Relaxed structures: TiSi

A uniaxial stress strained TiSi along [010]. Positive strain is tensile. The atoms and the rest of the lattice relaxed, so that the only stress is the imposed one.

TiSi (Pnma), -1% uniaxial strain along [010], relaxed in LDA (GPAW):
{"group": "Pnma", "cell": {"a": 6.439, "b": 3.558, "c": 4.935}, "sites": [["Si", "4c", 0.0445, 0.25, 0.6473], ["Ti", "4c", 0.1761, 0.25, 0.1285]]}

TiSi (Pnma), +1% uniaxial strain along [010], relaxed in LDA (GPAW):
{"group": "Pnma", "cell": {"a": 6.379, "b": 3.629, "c": 4.923}, "sites": [["Si", "4c", 0.0442, 0.25, 0.6468], ["Ti", "4c", 0.1761, 0.25, 0.1302]]}

TiSi (Pnma), +2% uniaxial strain along [010], relaxed in LDA (GPAW):
{"group": "Pnma", "cell": {"a": 6.35, "b": 3.665, "c": 4.918}, "sites": [["Si", "4c", 0.044, 0.25, 0.6466], ["Ti", "4c", 0.1761, 0.25, 0.131]]}

TiSi (Pnma), +2% uniaxial strain along [010], other dimensions held, relaxed in LDA (GPAW):
{"group": "Pnma", "cell": {"a": 6.408, "b": 3.665, "c": 4.929}, "sites": [["Si", "4c", 0.0438, 0.25, 0.6469], ["Ti", "4c", 0.1768, 0.25, 0.1309]]}
